Computed properties of YAl4N5 (R-3m)

YAl4N5 was built from YSc4N5 (R-3m; itself made from ScN by substitution) by replacing Sc by Al.

PBEsol: plane-wave DFT (VASP), gave the structure
PET-OMat-S: machine-learned potential, relaxed for itself
r2SCAN: meta-GGA DFT (Quantum ESPRESSO), at the PBEsol geometry
PBE: plane-wave DFT (Quantum ESPRESSO), at the PBEsol geometry

Computing times, on virtual CPUs of a shared server
Method | k-points | One run
PBEsol (VASP) | 9×9×9 | not given
PBE (Quantum ESPRESSO) | 9×9×9 | 3.7 min on 4 CPUs
r2SCAN (Quantum ESPRESSO) | 9×9×9 | 7.1 min on 16 CPUs
PET-OMat-S | n/a | under 1 s on 1 CPU
One run is the wall time to compute the 10-atom cell from scratch, at fixed geometry with those k-points, plus any analysis of its bands, orbitals and charges, which differs between methods.

Property | Method and value
Band gap (eV) | PBEsol gives 0.31, r2SCAN gives 0.74, PBE gives 0.40
Formation energy (eV/atom) | PBEsol gives −1.318, PET-OMat-S gives −1.192
Volume per atom (Å³) | PBEsol gives 9.46, PET-OMat-S gives 9.64
Bulk modulus (GPa) | PET-OMat-S gives 209
Harmonic-mean electron mass (m_e) | PBEsol gives 0.472
Harmonic-mean hole mass (m_e) | PBEsol gives 0.45

In PBEsol the gap is indirect; the valence edge is mainly N p; the conduction edge is mainly Y d.

At 0 K, PET-OMat-S finds no imaginary vibration in a supercell of 40 atoms.

{"space_group": "R-3m (No. 166, hexagonal axes)", "abc_angstrom": [2.99, 2.99, 36.643], "angles": [90, 90, 120], "sites": [["N", "6c", 0, 0, 0.2921], ["N", "6c", 0, 0, 0.1035], ["N", "3b", 0, 0, 0.5], ["Al", "6c", 0, 0, 0.4049], ["Al", "6c", 0, 0, 0.1983], ["Y", "3a", 0, 0, 0]]}

Y has 6 N at 2.29 Å; Al has 6 N at 2.05 to 2.08 Å.